HfNb3O8 (R-3)

HfNb3O8 was built from HfRu3O8 (R-3; itself made from RuO2 by substitution) by replacing Ru by Ir, then replacing Ir by Nb.

Method
PBEsol: plane-wave DFT (VASP), gave the structure
MACE-MPA-0: machine-learned potential, relaxed for itself

Computing times, on virtual CPUs of a shared server
Method | k-points | One run
PBEsol (VASP) | 6×6×6 | 2.6 min on 1 CPU
r2SCAN+rVV10 (VASP) | 6×6×6 | 4.5 min on 2 CPUs
MACE-MPA-0 | n/a | under 1 s on 1 CPU
One run is the wall time to compute the 12-atom cell from scratch, at fixed geometry with those k-points, plus any analysis of its bands, orbitals and charges, which differs between methods.

A machine-learned potential finds that this structure, once disturbed, distorts and gains at least 95 meV per atom. The density of states is a broadened average over interpolated bands, and can be 20% or more from the value at the Fermi level itself.

Structure
Trigonal, R-3 (No. 148, hexagonal axes), with a = 7.154 Å, c = 8.749 Å
O 18f (0.2886, 0.3902, 0.052), 6c (0, 0, 0.159)
Nb 9d (0, 1/2, 1/2)
Hf 3b (0, 0, 1/2)

Properties
Method | Formation energy (eV/atom) | Volume per atom (Å³) | Bulk modulus (GPa) | Density of states within 0.4 eV of E_F (states/eV per atom)
PBEsol | −2.697 | 10.77 | n/a | 0.70
MACE-MPA-0 | −2.716 | 11.31 | 249 | n/a

It has no band gap in PBEsol, and the states at the Fermi level are mainly Nb d.

Stability
At 0 K, MACE-MPA-0 finds it unstable, with imaginary vibration at the zone centre (down to 130i cm⁻¹).